Relaxed structures: Ga6NP3As2

In Ga6NP3As2, a fraction x of the Ga atoms was replaced by Al. Every composition used one cell of 12 atoms with 6 of these sites, and the atoms and the lattice relaxed.

Ga6NP3As2 (Pm), relaxed in PBEsol (VASP):
{"group": "Pm", "cell": {"a": 6.567, "b": 3.797, "c": 9.267, "beta": 90.34}, "sites": [["As", "1b", 0.1751, 0.5, 0.5818], ["As", "1b", 0.8233, 0.5, 0.9132], ["Ga", "1a", 0.0067, 0, 0.0001], ["Ga", "1a", 0.3435, 0, 0.684], ["Ga", "1a", 0.6332, 0, 0.3138], ["Ga", "1b", 0.2035, 0.5, 0.3178], ["Ga", "1b", 0.4965, 0.5, 0.0363], ["Ga", "1b", 0.8229, 0.5, 0.6498], ["N", "1b", 0.4964, 0.5, 0.2494], ["P", "1a", 0.0006, 0, 0.2502], ["P", "1a", 0.3441, 0, 0.9361], ["P", "1a", 0.6543, 0, 0.5675]]}

Al2Ga4NP3As2 (Pm), relaxed in PBEsol (VASP):
{"group": "Pm", "cell": {"a": 6.563, "b": 3.807, "c": 9.265, "beta": 90.59}, "sites": [["Al", "1b", 0.4947, 0.5, 0.0417], ["Al", "1b", 0.8231, 0.5, 0.651], ["As", "1b", 0.1759, 0.5, 0.5822], ["As", "1b", 0.8194, 0.5, 0.9144], ["Ga", "1a", 0.0071, 0, 0.9984], ["Ga", "1a", 0.3456, 0, 0.6836], ["Ga", "1a", 0.6339, 0, 0.3124], ["Ga", "1b", 0.2029, 0.5, 0.3186], ["N", "1b", 0.4945, 0.5, 0.2467], ["P", "1a", 0.0013, 0, 0.249], ["P", "1a", 0.3458, 0, 0.9364], ["P", "1a", 0.6557, 0, 0.5655]]}

Al3Ga3NP3As2 (Pm), relaxed in PBEsol (VASP):
{"group": "Pm", "cell": {"a": 6.57, "b": 3.772, "c": 9.291, "beta": 90.32}, "sites": [["Al", "1a", 0.0084, 0, 0.0022], ["Al", "1a", 0.3445, 0, 0.6848], ["Al", "1a", 0.6246, 0, 0.3091], ["As", "1b", 0.1728, 0.5, 0.5826], ["As", "1b", 0.8257, 0.5, 0.911], ["Ga", "1b", 0.2027, 0.5, 0.319], ["Ga", "1b", 0.5019, 0.5, 0.0377], ["Ga", "1b", 0.8195, 0.5, 0.6477], ["N", "1b", 0.5031, 0.5, 0.2525], ["P", "1a", 0.3474, 0, 0.9382], ["P", "1a", 0.6514, 0, 0.5628], ["P", "1a", 0.998, 0, 0.2523]]}

Al5GaNP3As2 (Pm), relaxed in PBEsol (VASP):
{"group": "Pm", "cell": {"a": 6.556, "b": 3.78, "c": 9.297, "beta": 90.32}, "sites": [["Al", "1a", 0.0063, 0, 0.0041], ["Al", "1a", 0.3443, 0, 0.6839], ["Al", "1a", 0.6262, 0, 0.3095], ["Al", "1b", 0.2101, 0.5, 0.3166], ["Al", "1b", 0.821, 0.5, 0.6488], ["As", "1b", 0.1743, 0.5, 0.581], ["As", "1b", 0.8244, 0.5, 0.9122], ["Ga", "1b", 0.4993, 0.5, 0.037], ["N", "1b", 0.4965, 0.5, 0.2528], ["P", "1a", 0.3454, 0, 0.9378], ["P", "1a", 0.6529, 0, 0.5623], ["P", "1a", 0.9993, 0, 0.2542]]}

Al6NP3As2 (Pm), relaxed in PBEsol (VASP):
{"group": "Pm", "cell": {"a": 6.542, "b": 3.791, "c": 9.277, "beta": 90.62}, "sites": [["Al", "1a", 0.0061, 0, 0.0017], ["Al", "1a", 0.3456, 0, 0.6847], ["Al", "1a", 0.6268, 0, 0.3092], ["Al", "1b", 0.2094, 0.5, 0.3168], ["Al", "1b", 0.4982, 0.5, 0.0423], ["Al", "1b", 0.8222, 0.5, 0.6486], ["As", "1b", 0.1758, 0.5, 0.5811], ["As", "1b", 0.8208, 0.5, 0.9121], ["N", "1b", 0.495, 0.5, 0.2492], ["P", "1a", 0.3474, 0, 0.9391], ["P", "1a", 0.6536, 0, 0.562], ["P", "1a", 0.9992, 0, 0.2529]]}
